Computed properties of KNaAu2Te2 (P-3m1)

This crystal was modelled from KNaAg2Te2 (P-3m1) by replacing Ag by Au.

Method
VASP relaxed the cell in r2SCAN, with PBE PAW potentials (Na_pv, K_sv, Te, Au), a 500 eV cutoff, Gaussian smearing of 0.02 eV. A copy was also relaxed with PBEsol (VASP) and the machine-learned potential MACE-MPA-0.

Computing times, on virtual CPUs of a shared AMD EPYC server
Method | k-points | One run
r2SCAN (VASP) | 7×7×3 | not given
r2SCAN (GPAW) | 7×7×3 | 1.7 min on 2 CPUs
PBEsol (VASP) | 7×7×3 | not given
r2SCAN+rVV10 (VASP) | 7×7×3 | not given
HLE17 (VASP) | 7×7×3 | not given
HSE06 (VASP) | 4×4×2 | not given
MACE-MPA-0 | n/a | under 1 s on 1 CPU
One run is the wall time to compute the 6-atom cell from scratch, at fixed geometry with those k-points, plus any analysis of its bands, orbitals and charges, which differs between methods.

Properties
Property | r2SCAN | PBEsol | MACE-MPA-0
Formation energy (eV/atom) | −0.700 | −0.560 | −0.631
Volume per atom (Å³) | 28.80 | 28.19 | 30.69
Bulk modulus (GPa) | n/a | 34 | 29
Shear modulus (GPa) | n/a | 16 | 10
Debye temperature from elasticity (K) | n/a | 164 | 137
Highest TO phonon at Γ (cm⁻¹) | n/a | 143 | 135

It has no band gap in r2SCAN.

Stability
At 0 K, PBEsol finds no imaginary vibration at the zone centre.

Structure
The crystal is trigonal (P-3m1). Its primitive cell in extended XYZ format, in Å:
6
Lattice="4.6832 0 0 -2.3416 4.0558 0 0 0 9.0965" pbc="T T T"
Na 0 0 4.548
K 0 0 0
Au 0 2.704 2.556
Au 2.342 1.352 6.54
Te 0 2.704 6.665
Te 2.342 1.352 2.431